Sc5Sb3AsS (Imm2)

This crystal was modelled from Sc5As4S (Immm) by replacing 75% of the As by Sb in an ordered pattern.

How was it computed?
The geometry is from r2SCAN (VASP, 450 eV cutoff) under symmetry constraints. Values from PBEsol (VASP) and the machine-learned potential MACE-MPA-0 follow a separate relaxation.

Computing times, on virtual CPUs of a shared Intel Xeon server
Method | k-points | One run
r2SCAN (VASP) | 8×8×8 | 3.6 min on 6 CPUs
PBEsol (VASP) | 8×8×8 | 4.5 min on 2 CPUs
MACE-MPA-0 | n/a | under 1 s on 1 CPU
One run is the wall time to compute the 10-atom cell from scratch, at fixed geometry with those k-points, plus any analysis of its bands, orbitals and charges, which differs between methods.

The formation energy's elemental references include the S8 molecule. The density of states is a broadened average over interpolated bands, and can be 20% or more from the value at the Fermi level itself.

Where are the atoms?
The crystal is orthorhombic (Imm2). Its primitive cell in POSCAR format:
Sc5Sb3AsS
1.0
-3.99 0 0
0 5.7214 0
1.995 -2.8607 -10.0862
S Sc Sb As
1 5 3 1
Direct
0.0032 0.5032 0.0064
0.9983 0.9983 0.9965
0.7875 0.7875 0.5751
0.2019 0.2019 0.4038
0.6001 0.6001 0.2002
0.4126 0.4126 0.8252
0.3962 0.8962 0.7924
0.5994 0.0994 0.1987
0.806 0.306 0.6119
0.1948 0.6948 0.3897

What does the calculation predict?
Method | Formation energy (eV/atom) | Volume per atom (Å³) | Bulk modulus (GPa) | Density of states within 0.4 eV of E_F (states/eV per atom)
r2SCAN | −1.373 | 23.02 | n/a | 0.26
PBEsol | −1.221 | 22.10 | n/a | 0.28
MACE-MPA-0 | −1.162 | 23.13 | 68 | n/a

It has no band gap in r2SCAN, and the states at the Fermi level are mainly Sc d.

What is known of its stability?
At 0 K, MACE-MPA-0 finds no imaginary vibration in a supercell of 80 atoms. Its r2SCAN energy of mixing from Sc5As4S and Sc5Sb4S in the Immm structure is +25 meV/atom.